Crystal record: Li3Ag3I5Br (P3m1)

Li3Ag3I5Br was derived from Li3Ag3Cl5Br (P3m1; itself made from LiCl by substitution) by replacing Cl by I.

Method
Structure relaxed by PBEsol in the program VASP. Also run on that structure: the hybrid HSE06@PBE (GPAW) and r2SCAN (GPAW). Relaxed separately: the machine-learned potential SevenNet-l3i5.

Computing times, on virtual CPUs of a shared server
Method | k-points | One run
PBEsol (VASP) | 7×7×1 | not given
r2SCAN (GPAW) | 7×7×1 | 4.2 min on 2 CPUs
HSE06@PBE (GPAW) | 4×4×1 | 52 s on 4 CPUs
SevenNet-l3i5 | n/a | under 1 s on 1 CPU
One run is the wall time to compute the 12-atom cell from scratch, at fixed geometry with those k-points, plus any analysis of its bands, orbitals and charges, which differs between methods.

Spin-orbit coupling is left out of the properties listed below, though the crystal holds I. The formation energy's elemental references include the Br2 molecule and the I2 molecule.

Properties
Band gap (eV): PBEsol gives 1.38, HSE06@PBE gives 2.55, r2SCAN gives 1.96
Formation energy (eV/atom): PBEsol gives −0.847, SevenNet-l3i5 gives −0.801
Volume per atom (Å³): PBEsol gives 25.64, SevenNet-l3i5 gives 27.71
Harmonic-mean electron mass (m_e): PBEsol gives 0.434
Harmonic-mean hole mass (m_e): PBEsol gives 0.69

In PBEsol the gap is indirect; the valence edge is mainly I p and Ag d; the conduction edge is mainly Ag s.

Stability
At 0 K, SevenNet-l3i5 finds it unstable, with imaginary vibration at the zone centre (down to 26i cm⁻¹).

Structure
The crystal is trigonal (P3m1). Its primitive cell in extended XYZ format, in Å:
12
Lattice="4.188 0 0 -2.094 3.627 0 0 0 20.2555" pbc="T T T"
Li 2.094 1.209 6.773
Li 0 0 10.165
Li 0 2.418 13.555
I 2.094 1.209 1.569
I 0 0 5.065
I 0 2.418 8.464
I 2.094 1.209 11.866
I 0 0 15.263
Br 0 2.418 18.541
Ag 0 0 20.12
Ag 0 2.418 3.314
Ag 2.094 1.209 16.965

Li has 6 I at 2.95 to 2.96 Å.